Pd2PtNi3Ge2Si (Pm)

This crystal was derived from Pt3Ni3Ge2Si (Pm; itself made from Pt2Ge by substitution) by replacing 66.7% of the Pt by Pd in an ordered pattern.

We optimised the atoms and lattice with plane-wave PBEsol in GPAW, keeping the symmetry. For comparison we relaxed it with the machine-learned potential PET-OMat-S and RPBE (VASP).

Computing times, on virtual CPUs of a shared server
Method | k-points | One run
PBEsol (GPAW) | 6×9×5 | 3.5 min on 8 CPUs
RPBE (VASP) | 6×9×5 | not given
r2SCAN (VASP) | 6×9×5 | not given
PET-OMat-S | n/a | under 1 s on 1 CPU
One run is the wall time to compute the 9-atom cell from scratch, at fixed geometry with those k-points, plus any analysis of its bands, orbitals and charges, which differs between methods.

The density of states is a broadened average over interpolated bands, and can be 20% or more from the value at the Fermi level itself. The properties listed below are for a state with no moment on Ni. The k-mesh alone can make changes of about 3% in the density of states, so its trend here is hardly resolved.

{"space_group": "Pm (No. 6)", "abc_angstrom": [6.232, 3.475, 6.283], "angles": [90, 119.19, 90], "sites": [["Si", "1a", 0.6756, 0, 0.3438], ["Ni", "1b", 0.625, 0.5, 0.5892], ["Ni", "1a", 0.9933, 0, 0.7365], ["Ni", "1a", 0.7395, 0, 0.0037], ["Ge", "1a", 0.3445, 0, 0.6817], ["Ge", "1b", 0.9777, 0.5, 0.9795], ["Pd", "1b", 0.4073, 0.5, 0.0025], ["Pd", "1b", 0.9705, 0.5, 0.3941], ["Pt", "1a", 0.2665, 0, 0.2689]]}

At 0 K, PET-OMat-S finds no imaginary vibration in a supercell of 72 atoms. Its PBEsol energy of mixing from Pt3Ni3Ge2Si and Pd3Ni3Ge2Si in the Pm structure is −10 meV/atom.

Formation energy (eV/atom): PBEsol gives −0.500, PET-OMat-S gives −0.454, RPBE gives −0.442
Volume per atom (Å³): PBEsol gives 13.20, PET-OMat-S gives 13.68, RPBE gives 14.07
Bulk modulus (GPa): PET-OMat-S gives 164
Density of states within 0.4 eV of E_F (states/eV per atom): PBEsol gives 0.27, RPBE gives 0.31

It has no band gap in PBEsol.